Relaxed structures: LuS2

In LuS2, every S atom was replaced by O or Te. Each began in the structure of LuS2, and the atoms and the lattice relaxed within its symmetry.

LuS2 (P4/nmm), unstable to distortion according to a learned potential, relaxed in r2SCAN (our DFT code):
{"group": "P4/nmm", "origin": 2, "cell": {"a": 3.794, "c": 7.792}, "sites": [["Lu", "2c", 0.25, 0.25, 0.7267], ["S", "2a", 0.25, 0.75, 0], ["S", "2c", 0.25, 0.25, 0.3695]]}

LuO2 (P4/nmm), unstable to distortion according to a learned potential, relaxed in r2SCAN (our DFT code):
{"group": "P4/nmm", "origin": 2, "cell": {"a": 3.195, "c": 6.291}, "sites": [["Lu", "2c", 0.25, 0.25, 0.7278], ["O", "2a", 0.25, 0.75, 0], ["O", "2c", 0.25, 0.25, 0.3647]]}

LuO2 (P4/nmm), unstable to distortion according to a learned potential, relaxed in PBEsol (VASP):
{"group": "P4/nmm", "origin": 2, "cell": {"a": 3.182, "c": 6.28}, "sites": [["Lu", "2c", 0.25, 0.25, 0.7279], ["O", "2a", 0.25, 0.75, 0], ["O", "2c", 0.25, 0.25, 0.3643]]}

LuTe2 (P4/nmm), relaxed in r2SCAN (our DFT code):
{"group": "P4/nmm", "origin": 2, "cell": {"a": 4.41, "c": 8.708}, "sites": [["Lu", "2c", 0.25, 0.25, 0.729], ["Te", "2a", 0.25, 0.75, 0], ["Te", "2c", 0.25, 0.25, 0.3727]]}
